Relaxed structures: FePtCu

One point defect at a time was put into FePtCu: Cu vacancy; Fe-on-Cu antisite; Pt vacancy. The perfect cell has 27 atoms. Its lattice was held, and the atoms relaxed.

A neutral Cu vacancy in FePtCu (Imm2), 27-atom cell, spin-polarized, relaxed in r2SCAN:
{"group": "Imm2", "cell": {"a": 8.134, "b": 11.02, "c": 7.923}, "sites": [["Cu", "4c", 0.1656, 0.5, 0.1654], ["Cu", "4d", 0, 0.3332, 0.6657], ["Cu", "8e", 0.168, 0.1659, 0.1633], ["Fe", "2a", 0, 0, 0.9922], ["Fe", "4c", 0.163, 0.5, 0.4995], ["Fe", "4d", 0, 0.3317, 0.9991], ["Fe", "8e", 0.1614, 0.1646, 0.5025], ["Pt", "2a", 0, 0, 0.3314], ["Pt", "4c", 0.1677, 0.5, 0.835], ["Pt", "4d", 0, 0.3313, 0.332], ["Pt", "8e", 0.1663, 0.1651, 0.8307]]}

A neutral Cu vacancy in FePtCu (Imm2), 27-atom cell, spin-polarized, relaxed in PBEsol:
{"group": "Imm2", "cell": {"a": 8.034, "b": 10.965, "c": 7.829}, "sites": [["Cu", "4c", 0.166, 0.5, 0.1636], ["Cu", "4d", 0, 0.3326, 0.6643], ["Cu", "8e", 0.1666, 0.1659, 0.1636], ["Fe", "2a", 0, 0, 0.998], ["Fe", "4c", 0.1661, 0.5, 0.4994], ["Fe", "4d", 0, 0.3319, 0.9992], ["Fe", "8e", 0.167, 0.1664, 0.501], ["Pt", "2a", 0, 0, 0.3396], ["Pt", "4c", 0.1672, 0.5, 0.8338], ["Pt", "4d", 0, 0.3324, 0.3327], ["Pt", "8e", 0.1656, 0.1637, 0.8303]]}

A neutral Fe-on-Cu antisite in FePtCu (Imm2), 27-atom cell, spin-polarized, relaxed in r2SCAN:
{"group": "Imm2", "cell": {"a": 8.134, "b": 11.02, "c": 7.923}, "sites": [["Cu", "4c", 0.1664, 0.5, 0.1641], ["Cu", "4d", 0, 0.3325, 0.6635], ["Cu", "8e", 0.1687, 0.1688, 0.1637], ["Fe", "2a", 0, 0, 0.0026], ["Fe", "2a", 0, 0, 0.6674], ["Fe", "4c", 0.1691, 0.5, 0.5004], ["Fe", "4d", 0, 0.3337, 0.0002], ["Fe", "8e", 0.1631, 0.1631, 0.4997], ["Pt", "2a", 0, 0, 0.3251], ["Pt", "4c", 0.1661, 0.5, 0.8309], ["Pt", "4d", 0, 0.3335, 0.3326], ["Pt", "8e", 0.1665, 0.1663, 0.8337]]}

A neutral Fe-on-Cu antisite in FePtCu (Imm2), 27-atom cell, spin-polarized, relaxed in PBEsol:
{"group": "Imm2", "cell": {"a": 8.034, "b": 10.965, "c": 7.829}, "sites": [["Cu", "4c", 0.1665, 0.5, 0.1646], ["Cu", "4d", 0, 0.3326, 0.6637], ["Cu", "8e", 0.1682, 0.1674, 0.1627], ["Fe", "2a", 0, 0, 0.6644], ["Fe", "2a", 0, 0, 0.9954], ["Fe", "4c", 0.1658, 0.5, 0.5005], ["Fe", "4d", 0, 0.3332, 0.0006], ["Fe", "8e", 0.163, 0.1628, 0.5009], ["Pt", "2a", 0, 0, 0.3269], ["Pt", "4c", 0.1663, 0.5, 0.8327], ["Pt", "4d", 0, 0.3322, 0.3332], ["Pt", "8e", 0.1666, 0.1667, 0.8337]]}

A neutral Pt vacancy in FePtCu (Imm2), 27-atom cell, spin-polarized, relaxed in r2SCAN:
{"group": "Imm2", "cell": {"a": 8.134, "b": 11.02, "c": 7.923}, "sites": [["Cu", "2b", 0, 0.5, 0.3293], ["Cu", "4c", 0.1666, 0, 0.8303], ["Cu", "4d", 0, 0.1657, 0.3314], ["Cu", "8e", 0.1625, 0.3367, 0.8321], ["Fe", "2b", 0, 0.5, 0.6685], ["Fe", "4c", 0.1682, 0, 0.1682], ["Fe", "4d", 0, 0.1675, 0.6668], ["Fe", "8e", 0.1615, 0.3382, 0.1637], ["Pt", "4c", 0.1751, 0, 0.5], ["Pt", "4d", 0, 0.1689, 0.9999], ["Pt", "8e", 0.1672, 0.3325, 0.4982]]}

A neutral Pt vacancy in FePtCu (Imm2), 27-atom cell, spin-polarized, relaxed in PBEsol:
{"group": "Imm2", "cell": {"a": 8.034, "b": 10.965, "c": 7.829}, "sites": [["Cu", "2b", 0, 0.5, 0.9891], ["Cu", "4c", 0.1652, 0, 0.4967], ["Cu", "4d", 0, 0.1667, 0.9982], ["Cu", "8e", 0.1627, 0.3376, 0.4992], ["Fe", "2b", 0, 0.5, 0.334], ["Fe", "4c", 0.166, 0, 0.8348], ["Fe", "4d", 0, 0.1679, 0.3346], ["Fe", "8e", 0.1664, 0.3367, 0.8308], ["Pt", "4c", 0.1735, 0, 0.1662], ["Pt", "4d", 0, 0.1697, 0.6674], ["Pt", "8e", 0.167, 0.3338, 0.1654]]}
